Ba2EuCaMg2 (I4/mmm)

Ba2EuCaMg2 was built from Ba3CaMg2 (P4/mmm) by replacing 33.3% of the Ba by Eu in an ordered pattern.

How was it computed?
The DFT code relaxed the cell in PBEsol, with the DFT code's soft PAW datasets, plane waves to 420 eV, Gaussian smearing of 0.1 eV. A copy was also relaxed with the hybrid HSE06.

Computing times, on virtual CPUs of a shared AMD EPYC server
Method | k-points | One run
PBEsol | 6×6×6 | 2 min on 2 CPUs
r2SCAN | 6×6×6 | 2.9 min on 2 CPUs
HSE06 | 6×6×6 | 2.9 min on 16 CPUs
HISS | 6×6×6 | 2.6 min on 16 CPUs
One run is the wall time to compute the 12-atom cell from scratch, at fixed geometry with those k-points, plus any analysis of its bands, orbitals and charges, which differs between methods.

PBEsol: Without U the 4f levels lie too near the Fermi level. HSE06: An open 4f shell can settle in one of several states, which need not be the lowest. HSE06 tends to make a metal's bands too wide and its moments too large, so a GGA is often nearer to measurement. Bulk Ba2EuCaMg2 was computed with parallel spins. At its relaxed geometry under PBEsol, the lower of two antiparallel starts ends about 20 meV per magnetic atom lower, so the moment, gap and stability given are not the ground state's.

Where are the atoms?
The crystal is tetragonal (I4/mmm). Its primitive cell in POSCAR format:
Ba2EuCaMg2
1.0
-4.2078 4.2078 0
-4.2078 -4.2078 0
4.2078 0 13.388
Mg Ca Ba Eu
4 2 4 2
Direct
0.0845 0.5845 0.1691
0.5845 0.0845 0.1691
0.4155 0.9155 0.8309
0.9155 0.4155 0.8309
0.25 0.75 0.5
0.75 0.25 0.5
0 0 0
0.5 0.5 0
0.6578 0.6578 0.3156
0.3422 0.3422 0.6844
0.1548 0.1548 0.3095
0.8452 0.8452 0.6905

What does the calculation predict?
Method | Formation energy (eV/atom) | Spin moment per atom (μB) | Volume per atom (Å³) | Bulk modulus (GPa)
PBEsol | −0.024 | 1.29 | 39.51 | 16
HSE06 | −0.038 | 1.25 | 44.14 | n/a

It has no band gap in PBEsol. It has none in HSE06 or HISS either.

What is known of its stability?
At 0 K, PBEsol finds no imaginary vibration at the zone centre. Its PBEsol energy of mixing from Ba3CaMg2 and Eu3CaMg2 in the P4/mmm structure is +19 meV/atom.